Crystal record: CaGeV2O8 (C2/c)

The starting structure is that of CaGeP2O8 (C2/c), with P replaced by V.

Method
VASP relaxed the atoms and the lattice in PBE+U, with PBE PAW potentials (O, Ca_pv, V_pv, Ge_d), a 520 eV cutoff, Gaussian smearing of 0.05 eV, U = 3.25 eV on V d and 5×5×3 k-points along the computed cell's own vectors. r2SCAN was run once at that geometry, with no U, from the same starting spins. The spins are collinear and spin–orbit coupling is left out, so no moment has an orbital part. An atom's moment is the part within a sphere round it, so the atoms' moments needn't add up to the cell's.

Computing times, on virtual CPUs of a shared Intel Xeon server
Method | k-points | Work | Runs | Total CPU time
PBE+U (VASP) | 5×5×3 | 1 cell of 24 atoms, relaxed | 4 | 4.1 h
r2SCAN (VASP) | 5×5×3 | 1 cell of 24 atoms, fixed geometry | 1 | 2.1 h
A total includes any relaxation, mostly from another method's geometry, and further runs for band edges, spin states, other properties or references, whose cells and meshes can differ.

The PBE+U formation energy is against the pure elements, each relaxed by the same method but with no U on V. It includes the fitted corrections of Wang et al. (2021) that the Materials Project uses: −0.687 eV for each O and −1.700 eV for each V. In a test on known compounds, such values lay typically 0.05 eV per atom from measured enthalpies, and over 0.18 in one case of ten. It doesn't show whether the crystal is stable against other compounds.

Structure
The crystal is monoclinic, C2/c (No. 15), with a = 16.099 Å, b = 5.636 Å, c = 8.540 Å, β = 121.9°. These and the sites are of the conventional cell, and the computed one has 24 atoms.

Element | Site | Position | Spin moment in PBE+U (μB) | Spin moment in r2SCAN (μB)
O | 8f | 0.1496, 0.0125, 0.4221 | 0.00 | 0.00
O | 8f | 0.3530, 0.0210, 0.5775 | 0.00 | 0.00
O | 8f | 0.2302, 0.2527, 0.2608 | 0.00 | 0.00
O | 8f | 0.0302, 0.2476, 0.0044 | 0.00 | 0.00
Ca | 4e | 0, 0.2413, 1/4 | 0.00 | 0.00
V | 8f | 0.1406, 0.2524, 0.0307 | 0.00 | 0.00
Ge | 4d | 1/4, 3/4, 0 | 0.00 | 0.00

Results
Net spin moment of the 24-atom cell: PBE+U gives 0.00 μB, r2SCAN gives 0.01 μB
Formation energy: PBE+U gives −2.526 eV/atom
Volume: PBE+U gives 13.71 Å³ per atom

In PBE+U the state given has no atom with a moment of 0.1 μB or more, and a gap at the computed k-points. Its spins started with sizes of 3 μB on V. The crystal was first relaxed from a start with parallel spins, and two other patterns of signs were then tried at that geometry. Both ended with much the same moments as the first. An order that wasn't tried may lie lower. The relaxation kept the symmetry of the atoms and their starting spins. Any distortions of under 0.02 Å were then averaged out.